Relaxed structures: BaIrRhB2

In BaIrRhB2, every B atom was replaced by C or P. Each began in the structure of BaIrRhB2, and the atoms and the lattice relaxed within its symmetry.

BaIrRhB2 (I-4m2), relaxed in LDA (GPAW):
{"group": "I-4m2", "cell": {"a": 3.871, "c": 11.221}, "sites": [["B", "4e", 0, 0, 0.3194], ["Ba", "2a", 0, 0, 0], ["Ir", "2d", 0, 0.5, 0.75], ["Rh", "2c", 0, 0.5, 0.25]]}

BaIrRhB2 (I-4m2), relaxed in r2SCAN-L (VASP):
{"group": "I-4m2", "cell": {"a": 3.943, "c": 11.393}, "sites": [["B", "4e", 0, 0, 0.3184], ["Ba", "2a", 0, 0, 0], ["Ir", "2d", 0, 0.5, 0.75], ["Rh", "2c", 0, 0.5, 0.25]]}

BaIrRhB2 (I-4m2), relaxed in LAK (VASP):
{"group": "I-4m2", "cell": {"a": 3.966, "c": 11.571}, "sites": [["B", "4e", 0, 0, 0.3159], ["Ba", "2a", 0, 0, 0], ["Ir", "2d", 0, 0.5, 0.75], ["Rh", "2c", 0, 0.5, 0.25]]}

BaIrRhC2 (I-4m2), relaxed in PBEsol (our DFT code):
{"group": "I-4m2", "cell": {"a": 3.696, "c": 11.488}, "sites": [["Ba", "2a", 0, 0, 0], ["C", "4e", 0, 0, 0.3366], ["Ir", "2d", 0, 0.5, 0.75], ["Rh", "2c", 0, 0.5, 0.25]]}

BaIrRhC2 (I-4m2), relaxed in LDA (GPAW):
{"group": "I-4m2", "cell": {"a": 3.673, "c": 11.458}, "sites": [["Ba", "2a", 0, 0, 0], ["C", "4e", 0, 0, 0.3363], ["Ir", "2d", 0, 0.5, 0.75], ["Rh", "2c", 0, 0.5, 0.25]]}

BaIrRhC2 (I-4m2), relaxed in r2SCAN-L (VASP):
{"group": "I-4m2", "cell": {"a": 3.744, "c": 11.611}, "sites": [["Ba", "2a", 0, 0, 0], ["C", "4e", 0, 0, 0.337], ["Ir", "2d", 0, 0.5, 0.75], ["Rh", "2c", 0, 0.5, 0.25]]}

BaIrRhC2 (I-4m2), relaxed in LAK (VASP):
{"group": "I-4m2", "cell": {"a": 3.766, "c": 11.769}, "sites": [["Ba", "2a", 0, 0, 0], ["C", "4e", 0, 0, 0.3347], ["Ir", "2d", 0, 0.5, 0.75], ["Rh", "2c", 0, 0.5, 0.25]]}

BaIrRhC2 (I-4m2), relaxed in HSE06 (our DFT code):
{"group": "I-4m2", "cell": {"a": 3.71, "c": 11.572}, "sites": [["Ba", "2a", 0, 0, 0], ["C", "4e", 0, 0, 0.3337], ["Ir", "2d", 0, 0.5, 0.75], ["Rh", "2c", 0, 0.5, 0.25]]}

BaIrRhP2 (I-4m2), relaxed in LDA (GPAW):
{"group": "I-4m2", "cell": {"a": 3.897, "c": 12.52}, "sites": [["Ba", "2a", 0, 0, 0], ["Ir", "2d", 0, 0.5, 0.75], ["P", "4e", 0, 0, 0.3527], ["Rh", "2c", 0, 0.5, 0.25]]}

BaIrRhP2 (I-4m2), relaxed in r2SCAN-L (VASP):
{"group": "I-4m2", "cell": {"a": 3.964, "c": 12.734}, "sites": [["Ba", "2a", 0, 0, 0], ["Ir", "2d", 0, 0.5, 0.75], ["P", "4e", 0, 0, 0.3519], ["Rh", "2c", 0, 0.5, 0.25]]}

BaIrRhP2 (I-4m2), relaxed in LAK (VASP):
{"group": "I-4m2", "cell": {"a": 3.988, "c": 12.951}, "sites": [["Ba", "2a", 0, 0, 0], ["Ir", "2d", 0, 0.5, 0.75], ["P", "4e", 0, 0, 0.349], ["Rh", "2c", 0, 0.5, 0.25]]}

BaIrRhP2 (I-4m2), relaxed in HSE06 (our DFT code):
{"group": "I-4m2", "cell": {"a": 3.92, "c": 12.737}, "sites": [["Ba", "2a", 0, 0, 0], ["Ir", "2d", 0, 0.5, 0.75], ["P", "4e", 0, 0, 0.3502], ["Rh", "2c", 0, 0.5, 0.25]]}

BaIrRhC2 (I-4m2), held on the lattice of BaIrRhB2, relaxed in r2SCAN (our DFT code):
{"group": "I-4m2", "cell": {"a": 3.923, "c": 11.453}, "sites": [["Ba", "2a", 0, 0, 0], ["C", "4e", 0, 0, 0.3296], ["Ir", "2d", 0, 0.5, 0.75], ["Rh", "2c", 0, 0.5, 0.25]]}

BaIrRhC2 (I-4m2), held on the lattice of BaIrRhB2, relaxed in PBEsol (our DFT code):
{"group": "I-4m2", "cell": {"a": 3.899, "c": 11.264}, "sites": [["Ba", "2a", 0, 0, 0], ["C", "4e", 0, 0, 0.3303], ["Ir", "2d", 0, 0.5, 0.75], ["Rh", "2c", 0, 0.5, 0.25]]}

BaIrRhC2 (I-4m2), held on the lattice of BaIrRhB2, relaxed in LDA (GPAW):
{"group": "I-4m2", "cell": {"a": 3.871, "c": 11.221}, "sites": [["Ba", "2a", 0, 0, 0], ["C", "4e", 0, 0, 0.33], ["Ir", "2d", 0, 0.5, 0.75], ["Rh", "2c", 0, 0.5, 0.25]]}

BaIrRhC2 (I-4m2), held on the lattice of BaIrRhB2, relaxed in r2SCAN-L (VASP):
{"group": "I-4m2", "cell": {"a": 3.943, "c": 11.393}, "sites": [["Ba", "2a", 0, 0, 0], ["C", "4e", 0, 0, 0.3313], ["Ir", "2d", 0, 0.5, 0.75], ["Rh", "2c", 0, 0.5, 0.25]]}

BaIrRhC2 (I-4m2), held on the lattice of BaIrRhB2, relaxed in LAK (VASP):
{"group": "I-4m2", "cell": {"a": 3.966, "c": 11.571}, "sites": [["Ba", "2a", 0, 0, 0], ["C", "4e", 0, 0, 0.3295], ["Ir", "2d", 0, 0.5, 0.75], ["Rh", "2c", 0, 0.5, 0.25]]}

BaIrRhC2 (I-4m2), held on the lattice of BaIrRhB2, relaxed in HSE06 (our DFT code):
{"group": "I-4m2", "cell": {"a": 3.918, "c": 11.411}, "sites": [["Ba", "2a", 0, 0, 0], ["C", "4e", 0, 0, 0.3275], ["Ir", "2d", 0, 0.5, 0.75], ["Rh", "2c", 0, 0.5, 0.25]]}
